Relaxed structures: AlB3N4

In AlB3N4, every Al atom was replaced by Sc, In or Sb. Each began in the structure of AlB3N4, and the atoms and the lattice relaxed within its symmetry.

AlB3N4 (P-4m2), relaxed in optB86b-vdW (VASP):
{"group": "P-4m2", "cell": {"a": 2.676, "c": 7.797}, "sites": [["Al", "1c", 0.5, 0.5, 0.5], ["B", "1b", 0.5, 0.5, 0], ["B", "2e", 0, 0, 0.2285], ["N", "2g", 0, 0.5, 0.341], ["N", "2g", 0, 0.5, 0.8863]]}

AlB3N4 (P-4m2), relaxed in mBEEF (VASP):
{"group": "P-4m2", "cell": {"a": 2.665, "c": 7.747}, "sites": [["Al", "1c", 0.5, 0.5, 0.5], ["B", "1b", 0.5, 0.5, 0], ["B", "2e", 0, 0, 0.2292], ["N", "2g", 0, 0.5, 0.3422], ["N", "2g", 0, 0.5, 0.886]]}

AlB3N4 (P-4m2), relaxed in r2SCAN+D3(BJ) (our DFT code):
{"group": "P-4m2", "cell": {"a": 2.662, "c": 7.744}, "sites": [["Al", "1c", 0.5, 0.5, 0.5], ["B", "1b", 0.5, 0.5, 0], ["B", "2e", 0, 0, 0.2288], ["N", "2g", 0, 0.5, 0.3417], ["N", "2g", 0, 0.5, 0.8862]]}

AlB3N4 (P-4m2), relaxed in HSE06 (our DFT code):
{"group": "P-4m2", "cell": {"a": 2.659, "c": 7.743}, "sites": [["Al", "1c", 0.5, 0.5, 0.5], ["B", "1b", 0.5, 0.5, 0], ["B", "2e", 0, 0, 0.2283], ["N", "2g", 0, 0.5, 0.3411], ["N", "2g", 0, 0.5, 0.8863]]}

ScB3N4 (P-4m2), unstable to distortion according to a learned potential, relaxed in r2SCAN (our DFT code):
{"group": "P-4m2", "cell": {"a": 2.717, "c": 8.205}, "sites": [["B", "1b", 0.5, 0.5, 0], ["B", "2e", 0, 0, 0.215], ["N", "2g", 0, 0.5, 0.3195], ["N", "2g", 0, 0.5, 0.8936], ["Sc", "1c", 0.5, 0.5, 0.5]]}

ScB3N4 (P-4m2), unstable to distortion according to a learned potential, relaxed in PBEsol (our DFT code):
{"group": "P-4m2", "cell": {"a": 2.706, "c": 8.198}, "sites": [["B", "1b", 0.5, 0.5, 0], ["B", "2e", 0, 0, 0.215], ["N", "2g", 0, 0.5, 0.3189], ["N", "2g", 0, 0.5, 0.8937], ["Sc", "1c", 0.5, 0.5, 0.5]]}

ScB3N4 (P-4m2), unstable to distortion according to a learned potential, relaxed in optB86b-vdW (VASP):
{"group": "P-4m2", "cell": {"a": 2.721, "c": 8.231}, "sites": [["B", "1b", 0.5, 0.5, 0], ["B", "2e", 0, 0, 0.2151], ["N", "2g", 0, 0.5, 0.3191], ["N", "2g", 0, 0.5, 0.8937], ["Sc", "1c", 0.5, 0.5, 0.5]]}

ScB3N4 (P-4m2), unstable to distortion according to a learned potential, relaxed in mBEEF (VASP):
{"group": "P-4m2", "cell": {"a": 2.715, "c": 8.201}, "sites": [["B", "1b", 0.5, 0.5, 0], ["B", "2e", 0, 0, 0.2149], ["N", "2g", 0, 0.5, 0.319], ["N", "2g", 0, 0.5, 0.8936], ["Sc", "1c", 0.5, 0.5, 0.5]]}

ScB3N4 (P-4m2), unstable to distortion according to a learned potential, relaxed in r2SCAN+D3(BJ) (our DFT code):
{"group": "P-4m2", "cell": {"a": 2.709, "c": 8.185}, "sites": [["B", "1b", 0.5, 0.5, 0], ["B", "2e", 0, 0, 0.2149], ["N", "2g", 0, 0.5, 0.3194], ["N", "2g", 0, 0.5, 0.8936], ["Sc", "1c", 0.5, 0.5, 0.5]]}

ScB3N4 (P-4m2), unstable to distortion according to a learned potential, relaxed in HSE06 (our DFT code):
{"group": "P-4m2", "cell": {"a": 2.712, "c": 8.163}, "sites": [["B", "1b", 0.5, 0.5, 0], ["B", "2e", 0, 0, 0.2146], ["N", "2g", 0, 0.5, 0.3198], ["N", "2g", 0, 0.5, 0.8935], ["Sc", "1c", 0.5, 0.5, 0.5]]}

InB3N4 (P-4m2), relaxed in PBEsol (our DFT code):
{"group": "P-4m2", "cell": {"a": 2.72, "c": 8.353}, "sites": [["B", "1b", 0.5, 0.5, 0], ["B", "2e", 0, 0, 0.2114], ["In", "1c", 0.5, 0.5, 0.5], ["N", "2g", 0, 0.5, 0.3087], ["N", "2g", 0, 0.5, 0.8956]]}

InB3N4 (P-4m2), relaxed in optB86b-vdW (VASP):
{"group": "P-4m2", "cell": {"a": 2.731, "c": 8.403}, "sites": [["B", "1b", 0.5, 0.5, 0], ["B", "2e", 0, 0, 0.2112], ["In", "1c", 0.5, 0.5, 0.5], ["N", "2g", 0, 0.5, 0.3084], ["N", "2g", 0, 0.5, 0.8957]]}

InB3N4 (P-4m2), relaxed in mBEEF (VASP):
{"group": "P-4m2", "cell": {"a": 2.724, "c": 8.356}, "sites": [["B", "1b", 0.5, 0.5, 0], ["B", "2e", 0, 0, 0.2115], ["In", "1c", 0.5, 0.5, 0.5], ["N", "2g", 0, 0.5, 0.3093], ["N", "2g", 0, 0.5, 0.8954]]}

InB3N4 (P-4m2), relaxed in r2SCAN+D3(BJ) (our DFT code):
{"group": "P-4m2", "cell": {"a": 2.719, "c": 8.345}, "sites": [["B", "1b", 0.5, 0.5, 0], ["B", "2e", 0, 0, 0.2113], ["In", "1c", 0.5, 0.5, 0.5], ["N", "2g", 0, 0.5, 0.3094], ["N", "2g", 0, 0.5, 0.8955]]}

InB3N4 (P-4m2), relaxed in HSE06 (our DFT code):
{"group": "P-4m2", "cell": {"a": 2.719, "c": 8.312}, "sites": [["B", "1b", 0.5, 0.5, 0], ["B", "2e", 0, 0, 0.2113], ["In", "1c", 0.5, 0.5, 0.5], ["N", "2g", 0, 0.5, 0.3102], ["N", "2g", 0, 0.5, 0.8953]]}

SbB3N4 (P-4m2), unstable to distortion according to a learned potential, relaxed in PBEsol (our DFT code):
{"group": "P-4m2", "cell": {"a": 2.635, "c": 9.39}, "sites": [["B", "1b", 0.5, 0.5, 0], ["B", "2e", 0, 0, 0.1924], ["N", "2g", 0, 0.5, 0.2782], ["N", "2g", 0, 0.5, 0.9066], ["Sb", "1c", 0.5, 0.5, 0.5]]}

SbB3N4 (P-4m2), unstable to distortion according to a learned potential, relaxed in optB86b-vdW (VASP):
{"group": "P-4m2", "cell": {"a": 2.647, "c": 9.488}, "sites": [["B", "1b", 0.5, 0.5, 0], ["B", "2e", 0, 0, 0.1915], ["N", "2g", 0, 0.5, 0.2768], ["N", "2g", 0, 0.5, 0.9071], ["Sb", "1c", 0.5, 0.5, 0.5]]}

SbB3N4 (P-4m2), unstable to distortion according to a learned potential, relaxed in mBEEF (VASP):
{"group": "P-4m2", "cell": {"a": 2.631, "c": 9.428}, "sites": [["B", "1b", 0.5, 0.5, 0], ["B", "2e", 0, 0, 0.1919], ["N", "2g", 0, 0.5, 0.278], ["N", "2g", 0, 0.5, 0.9066], ["Sb", "1c", 0.5, 0.5, 0.5]]}

SbB3N4 (P-4m2), unstable to distortion according to a learned potential, relaxed in r2SCAN+D3(BJ) (our DFT code):
{"group": "P-4m2", "cell": {"a": 2.631, "c": 9.357}, "sites": [["B", "1b", 0.5, 0.5, 0], ["B", "2e", 0, 0, 0.193], ["N", "2g", 0, 0.5, 0.2793], ["N", "2g", 0, 0.5, 0.9062], ["Sb", "1c", 0.5, 0.5, 0.5]]}

SbB3N4 (P-4m2), unstable to distortion according to a learned potential, relaxed in HSE06 (our DFT code):
{"group": "P-4m2", "cell": {"a": 2.623, "c": 9.399}, "sites": [["B", "1b", 0.5, 0.5, 0], ["B", "2e", 0, 0, 0.1915], ["N", "2g", 0, 0.5, 0.2789], ["N", "2g", 0, 0.5, 0.9064], ["Sb", "1c", 0.5, 0.5, 0.5]]}

ScB3N4 (P-4m2), held on the lattice of AlB3N4, relaxed in r2SCAN (our DFT code):
{"group": "P-4m2", "cell": {"a": 2.669, "c": 7.763}, "sites": [["B", "1b", 0.5, 0.5, 0], ["B", "2e", 0, 0, 0.2143], ["N", "2g", 0, 0.5, 0.3176], ["N", "2g", 0, 0.5, 0.8941], ["Sc", "1c", 0.5, 0.5, 0.5]]}

ScB3N4 (P-4m2), held on the lattice of AlB3N4, relaxed in PBEsol (our DFT code):
{"group": "P-4m2", "cell": {"a": 2.664, "c": 7.771}, "sites": [["B", "1b", 0.5, 0.5, 0], ["B", "2e", 0, 0, 0.2145], ["N", "2g", 0, 0.5, 0.3175], ["N", "2g", 0, 0.5, 0.8941], ["Sc", "1c", 0.5, 0.5, 0.5]]}

ScB3N4 (P-4m2), held on the lattice of AlB3N4, relaxed in optB86b-vdW (VASP):
{"group": "P-4m2", "cell": {"a": 2.676, "c": 7.797}, "sites": [["B", "1b", 0.5, 0.5, 0], ["B", "2e", 0, 0, 0.2144], ["N", "2g", 0, 0.5, 0.3173], ["N", "2g", 0, 0.5, 0.8941], ["Sc", "1c", 0.5, 0.5, 0.5]]}

ScB3N4 (P-4m2), held on the lattice of AlB3N4, relaxed in mBEEF (VASP):
{"group": "P-4m2", "cell": {"a": 2.665, "c": 7.747}, "sites": [["B", "1b", 0.5, 0.5, 0], ["B", "2e", 0, 0, 0.2143], ["N", "2g", 0, 0.5, 0.3173], ["N", "2g", 0, 0.5, 0.8941], ["Sc", "1c", 0.5, 0.5, 0.5]]}

ScB3N4 (P-4m2), held on the lattice of AlB3N4, relaxed in r2SCAN+D3(BJ) (our DFT code):
{"group": "P-4m2", "cell": {"a": 2.662, "c": 7.744}, "sites": [["B", "1b", 0.5, 0.5, 0], ["B", "2e", 0, 0, 0.2143], ["N", "2g", 0, 0.5, 0.3175], ["N", "2g", 0, 0.5, 0.8941], ["Sc", "1c", 0.5, 0.5, 0.5]]}

ScB3N4 (P-4m2), held on the lattice of AlB3N4, relaxed in HSE06 (our DFT code):
{"group": "P-4m2", "cell": {"a": 2.659, "c": 7.743}, "sites": [["B", "1b", 0.5, 0.5, 0], ["B", "2e", 0, 0, 0.2138], ["N", "2g", 0, 0.5, 0.3179], ["N", "2g", 0, 0.5, 0.8941], ["Sc", "1c", 0.5, 0.5, 0.5]]}
